Relaxed structures: TiNbV2N4

In TiNbV2N4, every Nb atom was replaced by Zr, Ru or Hf. Each began in the structure of TiNbV2N4, and the atoms and the lattice relaxed within its symmetry.

TiNbV2N4 (P3m1), relaxed in r2SCAN (our DFT code):
{"group": "P3m1", "cell": {"a": 3.486, "c": 8.335}, "sites": [["N", "1a", 0, 0, 0.4678], ["N", "1a", 0, 0, 0.9732], ["N", "1c", "2/3", "1/3", 0.2304], ["N", "1c", "2/3", "1/3", 0.7135], ["Nb", "1c", "2/3", "1/3", 0.9773], ["Ti", "1a", 0, 0, 0.7111], ["V", "1a", 0, 0, 0.23], ["V", "1c", "2/3", "1/3", 0.4667]]}

TiNbV2N4 (P3m1), relaxed in optB88-vdW (Quantum ESPRESSO):
{"group": "P3m1", "cell": {"a": 3.501, "c": 8.369}, "sites": [["N", "1a", 0, 0, 0.4678], ["N", "1a", 0, 0, 0.9731], ["N", "1c", "2/3", "1/3", 0.2305], ["N", "1c", "2/3", "1/3", 0.7134], ["Nb", "1c", "2/3", "1/3", 0.9767], ["Ti", "1a", 0, 0, 0.7115], ["V", "1a", 0, 0, 0.2298], ["V", "1c", "2/3", "1/3", 0.4672]]}

TiNbV2N4 (P3m1), relaxed in BEEF-vdW (VASP):
{"group": "P3m1", "cell": {"a": 3.506, "c": 8.393}, "sites": [["N", "1a", 0, 0, 0.4678], ["N", "1a", 0, 0, 0.973], ["N", "1c", "2/3", "1/3", 0.2301], ["N", "1c", "2/3", "1/3", 0.7139], ["Nb", "1c", "2/3", "1/3", 0.9773], ["Ti", "1a", 0, 0, 0.7115], ["V", "1a", 0, 0, 0.2294], ["V", "1c", "2/3", "1/3", 0.467]]}

TiNbV2N4 (P3m1), relaxed in TPSS (VASP):
{"group": "P3m1", "cell": {"a": 3.514, "c": 8.379}, "sites": [["N", "1a", 0, 0, 0.4678], ["N", "1a", 0, 0, 0.973], ["N", "1c", "2/3", "1/3", 0.2315], ["N", "1c", "2/3", "1/3", 0.7126], ["Nb", "1c", "2/3", "1/3", 0.9765], ["Ti", "1a", 0, 0, 0.7118], ["V", "1a", 0, 0, 0.2293], ["V", "1c", "2/3", "1/3", 0.4675]]}

TiNbV2N4 (P3m1), relaxed in HSE06 (our DFT code):
{"group": "P3m1", "cell": {"a": 3.461, "c": 8.281}, "sites": [["N", "1a", 0, 0, 0.4678], ["N", "1a", 0, 0, 0.973], ["N", "1c", "2/3", "1/3", 0.2306], ["N", "1c", "2/3", "1/3", 0.7135], ["Nb", "1c", "2/3", "1/3", 0.9783], ["Ti", "1a", 0, 0, 0.7107], ["V", "1a", 0, 0, 0.2302], ["V", "1c", "2/3", "1/3", 0.4658]]}

TiZrV2N4 (P3m1), relaxed in PBEsol (our DFT code):
{"group": "P3m1", "cell": {"a": 3.512, "c": 8.411}, "sites": [["N", "1a", 0, 0, 0.4679], ["N", "1a", 0, 0, 0.9721], ["N", "1c", "2/3", "1/3", 0.2342], ["N", "1c", "2/3", "1/3", 0.7094], ["Ti", "1a", 0, 0, 0.7047], ["V", "1a", 0, 0, 0.238], ["V", "1c", "2/3", "1/3", 0.4674], ["Zr", "1c", "2/3", "1/3", 0.9763]]}

TiZrV2N4 (P3m1), relaxed in BEEF-vdW (VASP):
{"group": "P3m1", "cell": {"a": 3.551, "c": 8.557}, "sites": [["N", "1a", 0, 0, 0.4684], ["N", "1a", 0, 0, 0.9712], ["N", "1c", "2/3", "1/3", 0.2334], ["N", "1c", "2/3", "1/3", 0.7101], ["Ti", "1a", 0, 0, 0.7032], ["V", "1a", 0, 0, 0.2399], ["V", "1c", "2/3", "1/3", 0.4667], ["Zr", "1c", "2/3", "1/3", 0.977]]}

TiZrV2N4 (P3m1), relaxed in TPSS (VASP):
{"group": "P3m1", "cell": {"a": 3.547, "c": 8.511}, "sites": [["N", "1a", 0, 0, 0.4682], ["N", "1a", 0, 0, 0.9716], ["N", "1c", "2/3", "1/3", 0.2334], ["N", "1c", "2/3", "1/3", 0.7103], ["Ti", "1a", 0, 0, 0.7047], ["V", "1a", 0, 0, 0.238], ["V", "1c", "2/3", "1/3", 0.4672], ["Zr", "1c", "2/3", "1/3", 0.9766]]}

TiZrV2N4 (P3m1), relaxed in HSE06 (our DFT code):
{"group": "P3m1", "cell": {"a": 3.506, "c": 8.477}, "sites": [["N", "1a", 0, 0, 0.4701], ["N", "1a", 0, 0, 0.968], ["N", "1c", "2/3", "1/3", 0.2329], ["N", "1c", "2/3", "1/3", 0.7093], ["Ti", "1a", 0, 0, 0.7013], ["V", "1a", 0, 0, 0.2459], ["V", "1c", "2/3", "1/3", 0.4637], ["Zr", "1c", "2/3", "1/3", 0.9788]]}

TiRuV2N4 (P3m1), unstable to distortion according to a learned potential, relaxed in PBEsol (our DFT code):
{"group": "P3m1", "cell": {"a": 3.372, "c": 8.432}, "sites": [["N", "1a", 0, 0, 0.4756], ["N", "1a", 0, 0, 0.9978], ["N", "1c", "2/3", "1/3", 0.2232], ["N", "1c", "2/3", "1/3", 0.7076], ["Ru", "1c", "2/3", "1/3", 0.9498], ["Ti", "1a", 0, 0, 0.7181], ["V", "1a", 0, 0, 0.2368], ["V", "1c", "2/3", "1/3", 0.4611]]}

TiRuV2N4 (P3m1), unstable to distortion according to a learned potential, relaxed in BEEF-vdW (VASP):
{"group": "P3m1", "cell": {"a": 3.413, "c": 8.606}, "sites": [["N", "1a", 0, 0, 0.4758], ["N", "1a", 0, 0, 0.9981], ["N", "1c", "2/3", "1/3", 0.2249], ["N", "1c", "2/3", "1/3", 0.7074], ["Ru", "1c", "2/3", "1/3", 0.9487], ["Ti", "1a", 0, 0, 0.7179], ["V", "1a", 0, 0, 0.2374], ["V", "1c", "2/3", "1/3", 0.4598]]}

TiRuV2N4 (P3m1), unstable to distortion according to a learned potential, relaxed in TPSS (VASP):
{"group": "P3m1", "cell": {"a": 3.414, "c": 8.513}, "sites": [["N", "1a", 0, 0, 0.4763], ["N", "1a", 0, 0, 0.9974], ["N", "1c", "2/3", "1/3", 0.2219], ["N", "1c", "2/3", "1/3", 0.707], ["Ru", "1c", "2/3", "1/3", 0.9498], ["Ti", "1a", 0, 0, 0.7211], ["V", "1a", 0, 0, 0.2364], ["V", "1c", "2/3", "1/3", 0.46]]}

TiRuV2N4 (P3m1), unstable to distortion according to a learned potential, relaxed in HSE06 (our DFT code):
{"group": "P3m1", "cell": {"a": 3.361, "c": 8.463}, "sites": [["N", "1a", 0, 0, 0.0008], ["N", "1a", 0, 0, 0.4764], ["N", "1c", "2/3", "1/3", 0.2214], ["N", "1c", "2/3", "1/3", 0.7071], ["Ru", "1c", "2/3", "1/3", 0.952], ["Ti", "1a", 0, 0, 0.7159], ["V", "1a", 0, 0, 0.2394], ["V", "1c", "2/3", "1/3", 0.4569]]}

TiHfV2N4 (P3m1), relaxed in PBEsol (our DFT code):
{"group": "P3m1", "cell": {"a": 3.501, "c": 8.383}, "sites": [["Hf", "1c", "2/3", "1/3", 0.9763], ["N", "1a", 0, 0, 0.468], ["N", "1a", 0, 0, 0.9721], ["N", "1c", "2/3", "1/3", 0.232], ["N", "1c", "2/3", "1/3", 0.7115], ["Ti", "1a", 0, 0, 0.7051], ["V", "1a", 0, 0, 0.2379], ["V", "1c", "2/3", "1/3", 0.4671]]}

TiHfV2N4 (P3m1), relaxed in optB88-vdW (Quantum ESPRESSO):
{"group": "P3m1", "cell": {"a": 3.529, "c": 8.492}, "sites": [["Hf", "1c", "2/3", "1/3", 0.9766], ["N", "1a", 0, 0, 0.4684], ["N", "1a", 0, 0, 0.9714], ["N", "1c", "2/3", "1/3", 0.2311], ["N", "1c", "2/3", "1/3", 0.7123], ["Ti", "1a", 0, 0, 0.7041], ["V", "1a", 0, 0, 0.2394], ["V", "1c", "2/3", "1/3", 0.4666]]}

TiHfV2N4 (P3m1), relaxed in BEEF-vdW (VASP):
{"group": "P3m1", "cell": {"a": 3.54, "c": 8.524}, "sites": [["Hf", "1c", "2/3", "1/3", 0.9769], ["N", "1a", 0, 0, 0.4687], ["N", "1a", 0, 0, 0.9712], ["N", "1c", "2/3", "1/3", 0.2305], ["N", "1c", "2/3", "1/3", 0.7128], ["Ti", "1a", 0, 0, 0.7035], ["V", "1a", 0, 0, 0.2403], ["V", "1c", "2/3", "1/3", 0.4662]]}

TiHfV2N4 (P3m1), relaxed in TPSS (VASP):
{"group": "P3m1", "cell": {"a": 3.534, "c": 8.477}, "sites": [["Hf", "1c", "2/3", "1/3", 0.9765], ["N", "1a", 0, 0, 0.4683], ["N", "1a", 0, 0, 0.9717], ["N", "1c", "2/3", "1/3", 0.2308], ["N", "1c", "2/3", "1/3", 0.7128], ["Ti", "1a", 0, 0, 0.7053], ["V", "1a", 0, 0, 0.2379], ["V", "1c", "2/3", "1/3", 0.4668]]}

TiHfV2N4 (P3m1), relaxed in HSE06 (our DFT code):
{"group": "P3m1", "cell": {"a": 3.488, "c": 8.55}, "sites": [["Hf", "1c", "2/3", "1/3", 0.9813], ["N", "1a", 0, 0, 0.4717], ["N", "1a", 0, 0, 0.9582], ["N", "1c", "2/3", "1/3", 0.2291], ["N", "1c", "2/3", "1/3", 0.7118], ["Ti", "1a", 0, 0, 0.7], ["V", "1a", 0, 0, 0.254], ["V", "1c", "2/3", "1/3", 0.4639]]}

TiZrV2N4 (P3m1), held on the lattice of TiNbV2N4, relaxed in r2SCAN (our DFT code):
{"group": "P3m1", "cell": {"a": 3.485, "c": 8.335}, "sites": [["N", "1a", 0, 0, 0.4683], ["N", "1a", 0, 0, 0.9715], ["N", "1c", "2/3", "1/3", 0.2337], ["N", "1c", "2/3", "1/3", 0.71], ["Ti", "1a", 0, 0, 0.7053], ["V", "1a", 0, 0, 0.2375], ["V", "1c", "2/3", "1/3", 0.4672], ["Zr", "1c", "2/3", "1/3", 0.9764]]}

TiZrV2N4 (P3m1), held on the lattice of TiNbV2N4, relaxed in PBEsol (our DFT code):
{"group": "P3m1", "cell": {"a": 3.469, "c": 8.264}, "sites": [["N", "1a", 0, 0, 0.4679], ["N", "1a", 0, 0, 0.9722], ["N", "1c", "2/3", "1/3", 0.2341], ["N", "1c", "2/3", "1/3", 0.7098], ["Ti", "1a", 0, 0, 0.7065], ["V", "1a", 0, 0, 0.2357], ["V", "1c", "2/3", "1/3", 0.468], ["Zr", "1c", "2/3", "1/3", 0.9758]]}

TiZrV2N4 (P3m1), held on the lattice of TiNbV2N4, relaxed in BEEF-vdW (VASP):
{"group": "P3m1", "cell": {"a": 3.506, "c": 8.393}, "sites": [["N", "1a", 0, 0, 0.4683], ["N", "1a", 0, 0, 0.9715], ["N", "1c", "2/3", "1/3", 0.2334], ["N", "1c", "2/3", "1/3", 0.7105], ["Ti", "1a", 0, 0, 0.7055], ["V", "1a", 0, 0, 0.2369], ["V", "1c", "2/3", "1/3", 0.4675], ["Zr", "1c", "2/3", "1/3", 0.9763]]}

TiZrV2N4 (P3m1), held on the lattice of TiNbV2N4, relaxed in TPSS (VASP):
{"group": "P3m1", "cell": {"a": 3.514, "c": 8.379}, "sites": [["N", "1a", 0, 0, 0.4681], ["N", "1a", 0, 0, 0.9717], ["N", "1c", "2/3", "1/3", 0.2334], ["N", "1c", "2/3", "1/3", 0.7105], ["Ti", "1a", 0, 0, 0.7065], ["V", "1a", 0, 0, 0.2358], ["V", "1c", "2/3", "1/3", 0.4678], ["Zr", "1c", "2/3", "1/3", 0.9762]]}

TiZrV2N4 (P3m1), held on the lattice of TiNbV2N4, relaxed in HSE06 (our DFT code):
{"group": "P3m1", "cell": {"a": 3.461, "c": 8.281}, "sites": [["N", "1a", 0, 0, 0.4692], ["N", "1a", 0, 0, 0.9705], ["N", "1c", "2/3", "1/3", 0.2336], ["N", "1c", "2/3", "1/3", 0.7095], ["Ti", "1a", 0, 0, 0.7043], ["V", "1a", 0, 0, 0.2401], ["V", "1c", "2/3", "1/3", 0.4653], ["Zr", "1c", "2/3", "1/3", 0.9775]]}
